Relaxed structures: Pb2Sn2Se2TeS

A uniaxial stress strained Pb2Sn2Se2TeS along [010]. Positive strain is tensile. Indices refer to the conventional cell of the ordered crystal (Cm). The atoms and the rest of the lattice relaxed, so that the only stress is the imposed one.

Pb2Sn2Se2TeS (Cm), relaxed in HSE06:
{"group": "Cm", "cell": {"a": 14.613, "b": 4.33, "c": 7.479, "beta": 99.31}, "sites": [["Pb", "2a", 0.2328, 0, 0.2397], ["Pb", "2a", 0.2385, 0.5, 0.7444], ["S", "2a", 0.136, 0, 0.8806], ["Se", "2a", 0.1223, 0.5, 0.378], ["Se", "2a", 0.3844, 0, 0.6332], ["Sn", "2a", 0.0028, 0.5, 0.981], ["Sn", "2a", 0.4962, 0.5, 0.5124], ["Te", "2a", 0.3872, 0.5, 0.1306]]}

Pb2Sn2Se2TeS (Cm), relaxed in r2SCAN0:
{"group": "Cm", "cell": {"a": 14.95, "b": 4.308, "c": 7.419, "beta": 98.99}, "sites": [["Pb", "2a", 0.2296, 0, 0.2406], ["Pb", "2a", 0.2348, 0.5, 0.7447], ["S", "2a", 0.1415, 0, 0.8819], ["Se", "2a", 0.1253, 0.5, 0.3769], ["Se", "2a", 0.3878, 0, 0.6321], ["Sn", "2a", 0.4925, 0.5, 0.5119], ["Sn", "2a", 0.499, 0, 0.9817], ["Te", "2a", 0.3896, 0.5, 0.1301]]}

Pb2Sn2Se2TeS (Cm), -1.6% uniaxial strain along [010], relaxed in HSE06 (doubtful: the cells may differ in a second way, such as a distortion that only some of them made, so their differences needn't come from the stated change):
{"group": "Cm", "cell": {"a": 14.471, "b": 4.261, "c": 7.627, "beta": 100.09}, "sites": [["Pb", "2a", 0.2545, 0, 0.2601], ["Pb", "2a", 0.2637, 0.5, 0.7675], ["S", "2a", 0.3717, 0.5, 0.1132], ["Se", "2a", 0.1205, 0.5, 0.3585], ["Se", "2a", 0.381, 0, 0.6111], ["Sn", "2a", 0.4936, 0, 0.0292], ["Sn", "2a", 0.4982, 0.5, 0.4966], ["Te", "2a", 0.1168, 0, 0.8636]]}

Pb2Sn2Se2TeS (Cm), -1.6% uniaxial strain along [010], relaxed in PBEsol:
{"group": "Cm", "cell": {"a": 14.339, "b": 4.218, "c": 7.431, "beta": 100.3}, "sites": [["Pb", "2a", 0.2421, 0, 0.2503], ["Pb", "2a", 0.2451, 0.5, 0.7437], ["S", "2a", 0.1267, 0, 0.8773], ["Se", "2a", 0.1138, 0.5, 0.3728], ["Se", "2a", 0.3759, 0, 0.6273], ["Sn", "2a", 0.002, 0, 0.5163], ["Sn", "2a", 0.012, 0.5, 0.9851], ["Te", "2a", 0.3824, 0.5, 0.1272]]}

Pb2Sn2Se2TeS (Cm), -1.6% uniaxial strain along [010], relaxed in r2SCAN (doubtful: the cells may differ in a second way, such as a distortion that only some of them made, so their differences needn't come from the stated change):
{"group": "Cm", "cell": {"a": 14.493, "b": 4.268, "c": 7.638, "beta": 99.96}, "sites": [["Pb", "2a", 0.2554, 0, 0.26], ["Pb", "2a", 0.2645, 0.5, 0.7672], ["S", "2a", 0.3708, 0.5, 0.1131], ["Se", "2a", 0.1197, 0.5, 0.3587], ["Se", "2a", 0.3803, 0, 0.6101], ["Sn", "2a", 0.4943, 0, 0.0301], ["Sn", "2a", 0.4988, 0.5, 0.4973], ["Te", "2a", 0.1162, 0, 0.8636]]}

Pb2Sn2Se2TeS (Cm), -1.6% uniaxial strain along [010], relaxed in r2SCAN0 (doubtful: the cells may differ in a second way, such as a distortion that only some of them made, so their differences needn't come from the stated change):
{"group": "Cm", "cell": {"a": 14.417, "b": 4.24, "c": 7.94, "beta": 102.6}, "sites": [["Pb", "2a", 0.2461, 0, 0.2622], ["Pb", "2a", 0.2611, 0.5, 0.7755], ["S", "2a", 0.3805, 0.5, 0.1083], ["Se", "2a", 0.1247, 0.5, 0.35], ["Se", "2a", 0.3827, 0, 0.5978], ["Sn", "2a", 0.4899, 0, 0.0401], ["Sn", "2a", 0.4919, 0.5, 0.5084], ["Te", "2a", 0.1231, 0, 0.8578]]}

Pb2Sn2Se2TeS (Cm), -0.8% uniaxial strain along [010], relaxed in HSE06:
{"group": "Cm", "cell": {"a": 14.678, "b": 4.296, "c": 7.489, "beta": 99.57}, "sites": [["Pb", "2a", 0.233, 0, 0.2409], ["Pb", "2a", 0.2383, 0.5, 0.7448], ["S", "2a", 0.1362, 0, 0.8805], ["Se", "2a", 0.1222, 0.5, 0.3766], ["Se", "2a", 0.3843, 0, 0.6322], ["Sn", "2a", 0.0031, 0.5, 0.9824], ["Sn", "2a", 0.4956, 0.5, 0.5128], ["Te", "2a", 0.3873, 0.5, 0.1299]]}

Pb2Sn2Se2TeS (Cm), -0.8% uniaxial strain along [010], relaxed in PBEsol:
{"group": "Cm", "cell": {"a": 14.28, "b": 4.252, "c": 7.418, "beta": 100.08}, "sites": [["Pb", "2a", 0.242, 0, 0.2502], ["Pb", "2a", 0.2451, 0.5, 0.7437], ["S", "2a", 0.1268, 0, 0.8769], ["Se", "2a", 0.1139, 0.5, 0.3728], ["Se", "2a", 0.3759, 0, 0.6272], ["Sn", "2a", 0.0021, 0, 0.5169], ["Sn", "2a", 0.0119, 0.5, 0.9853], ["Te", "2a", 0.3825, 0.5, 0.1271]]}

Pb2Sn2Se2TeS (Cm), -0.8% uniaxial strain along [010], relaxed in r2SCAN (doubtful: the cells may differ in a second way, such as a distortion that only some of them made, so their differences needn't come from the stated change):
{"group": "Cm", "cell": {"a": 14.503, "b": 4.302, "c": 7.58, "beta": 99.45}, "sites": [["Pb", "2a", 0.2579, 0, 0.2588], ["Pb", "2a", 0.2661, 0.5, 0.7658], ["S", "2a", 0.368, 0.5, 0.1153], ["Se", "2a", 0.1178, 0.5, 0.3605], ["Se", "2a", 0.379, 0, 0.6129], ["Sn", "2a", 0.0005, 0, 0.4941], ["Sn", "2a", 0.496, 0, 0.0276], ["Te", "2a", 0.1147, 0, 0.865]]}

Pb2Sn2Se2TeS (Cm), -0.8% uniaxial strain along [010], relaxed in r2SCAN0:
{"group": "Cm", "cell": {"a": 15.046, "b": 4.275, "c": 7.433, "beta": 99.37}, "sites": [["Pb", "2a", 0.2296, 0, 0.2417], ["Pb", "2a", 0.2346, 0.5, 0.7452], ["S", "2a", 0.1419, 0, 0.882], ["Se", "2a", 0.1253, 0.5, 0.3758], ["Se", "2a", 0.3879, 0, 0.6309], ["Sn", "2a", 0.4919, 0.5, 0.5123], ["Sn", "2a", 0.499, 0, 0.9826], ["Te", "2a", 0.3898, 0.5, 0.1294]]}

Pb2Sn2Se2TeS (Cm), +0.8% uniaxial strain along [010], relaxed in HSE06:
{"group": "Cm", "cell": {"a": 14.535, "b": 4.365, "c": 7.471, "beta": 99.06}, "sites": [["Pb", "2a", 0.2328, 0, 0.2386], ["Pb", "2a", 0.239, 0.5, 0.7437], ["S", "2a", 0.1356, 0, 0.8809], ["Se", "2a", 0.1221, 0.5, 0.3792], ["Se", "2a", 0.384, 0, 0.6342], ["Sn", "2a", 0.0028, 0.5, 0.9799], ["Sn", "2a", 0.4967, 0.5, 0.5121], ["Te", "2a", 0.387, 0.5, 0.1314]]}

Pb2Sn2Se2TeS (Cm), +0.8% uniaxial strain along [010], relaxed in PBEsol:
{"group": "Cm", "cell": {"a": 14.165, "b": 4.32, "c": 7.389, "beta": 99.63}, "sites": [["Pb", "2a", 0.2417, 0, 0.25], ["Pb", "2a", 0.2449, 0.5, 0.7437], ["S", "2a", 0.1269, 0, 0.876], ["Se", "2a", 0.114, 0.5, 0.3725], ["Se", "2a", 0.3759, 0, 0.6269], ["Sn", "2a", 0.0022, 0, 0.5182], ["Sn", "2a", 0.0117, 0.5, 0.9857], ["Te", "2a", 0.3826, 0.5, 0.127]]}

Pb2Sn2Se2TeS (Cm), +0.8% uniaxial strain along [010], relaxed in r2SCAN:
{"group": "Cm", "cell": {"a": 14.56, "b": 4.372, "c": 7.482, "beta": 98.94}, "sites": [["Pb", "2a", 0.2325, 0, 0.2383], ["Pb", "2a", 0.2387, 0.5, 0.7432], ["S", "2a", 0.1359, 0, 0.8813], ["Se", "2a", 0.1223, 0.5, 0.3805], ["Se", "2a", 0.3844, 0, 0.6348], ["Sn", "2a", 0.0024, 0.5, 0.9787], ["Sn", "2a", 0.4967, 0.5, 0.5113], ["Te", "2a", 0.3871, 0.5, 0.1319]]}

Pb2Sn2Se2TeS (Cm), +0.8% uniaxial strain along [010], relaxed in r2SCAN0:
{"group": "Cm", "cell": {"a": 14.866, "b": 4.344, "c": 7.407, "beta": 98.68}, "sites": [["Pb", "2a", 0.2296, 0, 0.2396], ["Pb", "2a", 0.2351, 0.5, 0.7442], ["S", "2a", 0.1412, 0, 0.8818], ["Se", "2a", 0.1252, 0.5, 0.3779], ["Se", "2a", 0.3878, 0, 0.6331], ["Sn", "2a", 0.493, 0.5, 0.5118], ["Sn", "2a", 0.4988, 0, 0.9807], ["Te", "2a", 0.3894, 0.5, 0.1309]]}

Pb2Sn2Se2TeS (Cm), +1.6% uniaxial strain along [010], relaxed in HSE06:
{"group": "Cm", "cell": {"a": 14.481, "b": 4.4, "c": 7.46, "beta": 98.84}, "sites": [["Pb", "2a", 0.2327, 0, 0.2379], ["Pb", "2a", 0.2391, 0.5, 0.7433], ["S", "2a", 0.1355, 0, 0.8808], ["Se", "2a", 0.1221, 0.5, 0.3797], ["Se", "2a", 0.384, 0, 0.6347], ["Sn", "2a", 0.0025, 0.5, 0.9795], ["Sn", "2a", 0.497, 0.5, 0.5122], ["Te", "2a", 0.387, 0.5, 0.1318]]}

Pb2Sn2Se2TeS (Cm), +1.6% uniaxial strain along [010], relaxed in PBEsol:
{"group": "Cm", "cell": {"a": 14.108, "b": 4.355, "c": 7.376, "beta": 99.42}, "sites": [["Pb", "2a", 0.2416, 0, 0.2499], ["Pb", "2a", 0.2448, 0.5, 0.7438], ["S", "2a", 0.127, 0, 0.8755], ["Se", "2a", 0.1141, 0.5, 0.3723], ["Se", "2a", 0.3759, 0, 0.6267], ["Sn", "2a", 0.0023, 0, 0.5189], ["Sn", "2a", 0.0116, 0.5, 0.9859], ["Te", "2a", 0.3827, 0.5, 0.127]]}

Pb2Sn2Se2TeS (Cm), +1.6% uniaxial strain along [010], relaxed in r2SCAN:
{"group": "Cm", "cell": {"a": 14.523, "b": 4.407, "c": 7.465, "beta": 98.76}, "sites": [["Pb", "2a", 0.2324, 0, 0.2385], ["Pb", "2a", 0.2386, 0.5, 0.7431], ["S", "2a", 0.1361, 0, 0.8811], ["Se", "2a", 0.1223, 0.5, 0.3801], ["Se", "2a", 0.3845, 0, 0.6345], ["Sn", "2a", 0.0023, 0.5, 0.979], ["Sn", "2a", 0.4966, 0.5, 0.5119], ["Te", "2a", 0.3872, 0.5, 0.1318]]}

Pb2Sn2Se2TeS (Cm), +1.6% uniaxial strain along [010], relaxed in r2SCAN0:
{"group": "Cm", "cell": {"a": 14.783, "b": 4.378, "c": 7.395, "beta": 98.46}, "sites": [["Pb", "2a", 0.2297, 0, 0.2391], ["Pb", "2a", 0.2354, 0.5, 0.7439], ["S", "2a", 0.1409, 0, 0.8822], ["Se", "2a", 0.1251, 0.5, 0.3787], ["Se", "2a", 0.3874, 0, 0.6336], ["Sn", "2a", 0.4933, 0.5, 0.5116], ["Sn", "2a", 0.4989, 0, 0.9798], ["Te", "2a", 0.3894, 0.5, 0.1312]]}

Pb2Sn2Se2TeS (Cm), +1.6% uniaxial strain along [010], other dimensions held, relaxed in HSE06:
{"group": "Cm", "cell": {"a": 14.609, "b": 4.4, "c": 7.48, "beta": 99.31}, "sites": [["Pb", "2a", 0.2321, 0, 0.2398], ["Pb", "2a", 0.2375, 0.5, 0.7448], ["S", "2a", 0.1368, 0, 0.8797], ["Se", "2a", 0.1232, 0.5, 0.3773], ["Se", "2a", 0.3852, 0, 0.6324], ["Sn", "2a", 0.0017, 0.5, 0.982], ["Sn", "2a", 0.4958, 0.5, 0.5138], ["Te", "2a", 0.3877, 0.5, 0.1302]]}

Pb2Sn2Se2TeS (Cm), +1.6% uniaxial strain along [010], other dimensions held, relaxed in PBEsol:
{"group": "Cm", "cell": {"a": 14.221, "b": 4.355, "c": 7.404, "beta": 99.86}, "sites": [["Pb", "2a", 0.2418, 0, 0.2498], ["Pb", "2a", 0.2451, 0.5, 0.7436], ["S", "2a", 0.1267, 0, 0.8756], ["Se", "2a", 0.1142, 0.5, 0.3724], ["Se", "2a", 0.3758, 0, 0.6267], ["Sn", "2a", 0.0025, 0, 0.5188], ["Sn", "2a", 0.0115, 0.5, 0.9862], ["Te", "2a", 0.3825, 0.5, 0.1269]]}

Pb2Sn2Se2TeS (Cm), +1.6% uniaxial strain along [010], other dimensions held, relaxed in r2SCAN:
{"group": "Cm", "cell": {"a": 14.64, "b": 4.407, "c": 7.488, "beta": 99.17}, "sites": [["Pb", "2a", 0.2317, 0, 0.2399], ["Pb", "2a", 0.2371, 0.5, 0.7444], ["S", "2a", 0.1373, 0, 0.88], ["Se", "2a", 0.1235, 0.5, 0.3782], ["Se", "2a", 0.3857, 0, 0.6329], ["Sn", "2a", 0.0013, 0.5, 0.981], ["Sn", "2a", 0.4955, 0.5, 0.5132], ["Te", "2a", 0.388, 0.5, 0.1305]]}

Pb2Sn2Se2TeS (Cm), +1.6% uniaxial strain along [010], other dimensions held, relaxed in r2SCAN0:
{"group": "Cm", "cell": {"a": 14.94, "b": 4.378, "c": 7.423, "beta": 99.02}, "sites": [["Pb", "2a", 0.2291, 0, 0.2399], ["Pb", "2a", 0.2342, 0.5, 0.745], ["S", "2a", 0.1417, 0, 0.8808], ["Se", "2a", 0.1262, 0.5, 0.3771], ["Se", "2a", 0.3887, 0, 0.6321], ["Sn", "2a", 0.4927, 0.5, 0.5129], ["Sn", "2a", 0.4978, 0, 0.9819], ["Te", "2a", 0.3896, 0.5, 0.1303]]}
